Relaxed structures: MgZrCo2

Films of MgZrCo2 with (110) faces were cut to different thicknesses. Each has the bulk's composition, and bare surfaces. The in-plane lattice was held at the bulk's, and all atoms relaxed.

MgZrCo2 (Fm-3m), relaxed in r2SCAN+rVV10:
{"group": "Fm-3m", "cell": {"a": 6.107}, "sites": [["Co", "8c", 0.25, 0.25, 0.25], ["Mg", "4a", 0, 0, 0], ["Zr", "4b", 0, 0, 0.5]]}

The (110) surface of MgZrCo2 (Fm-3m), 4.3 Å film, relaxed in r2SCAN:
8
Lattice="4.3313 0 0 0 6.1254 0 0 0 15.1528" pbc="T T F"
Mg 2.166 3.063 6.216
Zr 2.166 0 6.483
Co 0 1.579 6.801
Co 0 4.547 6.801
Co 2.166 1.484 8.351
Co 2.166 4.642 8.351
Zr 0 3.063 8.67
Mg 0 0 8.937

The (110) surface of MgZrCo2 (Fm-3m), 4.3 Å film, relaxed in PBEsol:
8
Lattice="4.3056 0 0 0 6.089 0 0 0 15.1528" pbc="T T F"
Mg 2.153 3.045 6.189
Zr 2.153 0 6.496
Co 0 1.538 6.805
Co 0 4.551 6.805
Co 2.153 1.507 8.348
Co 2.153 4.582 8.348
Zr 0 3.045 8.657
Mg 0 0 8.964

The (110) surface of MgZrCo2 (Fm-3m), 4.3 Å film, relaxed in r2SCAN+rVV10:
8
Lattice="4.3186 0 0 0 6.1074 0 0 0 15.1528" pbc="T T F"
Mg 2.159 3.054 6.207
Zr 2.159 0 6.478
Co 0 1.568 6.805
Co 0 4.54 6.805
Co 2.159 1.486 8.348
Co 2.159 4.621 8.348
Zr 0 3.054 8.674
Mg 0 0 8.946

The (110) surface of MgZrCo2 (Fm-3m), 6.5 Å film, relaxed in r2SCAN:
12
Lattice="4.3313 0 0 0 6.1254 0 0 0 17.3056" pbc="T T F"
Mg 2.166 3.063 6.23
Zr 2.166 0 6.561
Co 0 1.57 6.664
Co 0 4.556 6.664
Mg 0 0 8.653
Co 2.166 1.502 8.653
Zr 0 3.063 8.653
Co 2.166 4.623 8.653
Co 0 1.57 10.641
Co 0 4.556 10.641
Zr 2.166 0 10.744
Mg 2.166 3.063 11.075

The (110) surface of MgZrCo2 (Fm-3m), 6.5 Å film, relaxed in PBEsol:
12
Lattice="4.3056 0 0 0 6.089 0 0 0 17.3056" pbc="T T F"
Mg 2.153 3.045 6.211
Zr 2.153 0 6.582
Co 0 1.554 6.673
Co 0 4.535 6.673
Mg 0 0 8.653
Co 2.153 1.497 8.653
Zr 0 3.045 8.653
Co 2.153 4.592 8.653
Co 0 1.554 10.633
Co 0 4.535 10.633
Zr 2.153 0 10.724
Mg 2.153 3.045 11.095

The (110) surface of MgZrCo2 (Fm-3m), 6.5 Å film, relaxed in r2SCAN+rVV10:
12
Lattice="4.3186 0 0 0 6.1074 0 0 0 17.3056" pbc="T T F"
Mg 2.159 3.054 6.224
Zr 2.159 0 6.561
Co 0 1.565 6.668
Co 0 4.542 6.668
Mg 0 0 8.653
Co 2.159 1.499 8.653
Zr 0 3.054 8.653
Co 2.159 4.608 8.653
Co 0 1.565 10.638
Co 0 4.542 10.638
Zr 2.159 0 10.744
Mg 2.159 3.054 11.082

The (110) surface of MgZrCo2 (Fm-3m), 8.6 Å film, relaxed in r2SCAN:
16
Lattice="4.3313 0 0 0 6.1254 0 0 0 19.4584" pbc="T T F"
Mg 2.166 3.063 6.238
Zr 2.166 0 6.506
Co 0 1.545 6.675
Co 0 4.58 6.675
Co 2.166 1.503 8.57
Zr 0 3.063 8.634
Co 2.166 4.622 8.57
Mg 0 0 8.706
Zr 2.166 0 10.824
Mg 2.166 3.063 10.752
Co 0 1.56 10.888
Co 0 4.566 10.888
Co 2.166 1.517 12.784
Co 2.166 4.608 12.784
Zr 0 3.063 12.952
Mg 0 0 13.22

The (110) surface of MgZrCo2 (Fm-3m), 8.6 Å film, relaxed in PBEsol:
16
Lattice="4.3056 0 0 0 6.089 0 0 0 19.4584" pbc="T T F"
Mg 2.153 3.045 6.227
Zr 2.153 0 6.525
Co 0 1.523 6.69
Co 0 4.566 6.69
Co 2.153 1.488 8.567
Zr 0 3.045 8.634
Co 2.153 4.601 8.567
Mg 0 0 8.728
Mg 2.153 3.045 10.731
Zr 2.153 0 10.825
Co 0 1.556 10.891
Co 0 4.533 10.891
Co 2.153 1.521 12.768
Co 2.153 4.568 12.768
Zr 0 3.045 12.933
Mg 0 0 13.231

The (110) surface of MgZrCo2 (Fm-3m), 8.6 Å film, relaxed in r2SCAN+rVV10:
16
Lattice="4.3186 0 0 0 6.1074 0 0 0 19.4584" pbc="T T F"
Mg 2.159 3.054 6.235
Zr 2.159 0 6.509
Co 0 1.538 6.681
Co 0 4.569 6.681
Co 2.159 1.499 8.574
Zr 0 3.054 8.638
Co 2.159 4.608 8.574
Mg 0 0 8.71
Mg 2.159 3.054 10.748
Zr 2.159 0 10.82
Co 0 1.554 10.885
Co 0 4.553 10.885
Co 2.159 1.515 12.777
Co 2.159 4.592 12.777
Zr 0 3.054 12.95
Mg 0 0 13.223
